Crystal record: CsTlTiH6 (P3m1)

This crystal was built from Tl2TiF6 (P-3m1) by replacing 50% of the Tl by Cs in an ordered pattern, then replacing F by H.

How was it computed?
VASP relaxed the cell in PBEsol, with PBE PAW potentials (H, Ti_sv, Cs_sv, Tl_d), a 520 eV cutoff, Gaussian smearing of 0.02 eV. That geometry also served for the hybrid HSE06 (VASP) and r2SCAN (GPAW).

Computing times, on virtual CPUs of a shared server
Method | k-points | One run
PBEsol (VASP) | 5×5×5 | not given
r2SCAN (GPAW) | 5×5×5 | 91 s on 2 CPUs
HSE06 (VASP) | 3×3×3 | not given
One run is the wall time to compute the 9-atom cell from scratch, at fixed geometry with those k-points, plus any analysis of its bands, orbitals and charges, which differs between methods.

A machine-learned potential finds that this structure, once disturbed, distorts and gains at least 26 meV per atom. Spin-orbit coupling is left out of the properties listed below, though the crystal holds Tl.

Where are the atoms?
data_CsTlTiH6
_symmetry_space_group_name_H-M 'P3m1'
_symmetry_Int_Tables_number 156
_cell_length_a 5.405
_cell_length_b 5.405
_cell_length_c 5.221
_cell_angle_alpha 90
_cell_angle_beta 90
_cell_angle_gamma 120
loop_
_atom_site_label
_atom_site_fract_x
_atom_site_fract_y
_atom_site_fract_z
H1 0.3742 0.1871 0.832
H2 0.1273 0.2545 0.1349
Ti1 0 0 0.8756
Cs1 0.6667 0.3333 0.3445
Tl1 0.3333 0.6667 0.8791

What is known of its stability?
At 0 K, PBEsol finds no imaginary vibration at the zone centre. In PBEsol it is unstable against its elements.

What does the calculation predict?
Property | Method and value
Band gap (eV) | PBEsol gives 1.52, HSE06 gives 2.42, r2SCAN gives 1.85
Formation energy (eV/atom) | PBEsol gives 0.038
Volume per atom (Å³) | PBEsol gives 14.68
Mean static permittivity | PBEsol gives 24.5

In PBEsol the gap is indirect; the valence edge is mainly Ti d and H s; the conduction edge is mainly Ti d. Local-orbital PBE in the program CP2K disagrees on the volume per atom, giving 16.98 Å³. The machine-learned potential PET-MAD-S 1.6 has no result, as its cell changes shape by over a third as it relaxes.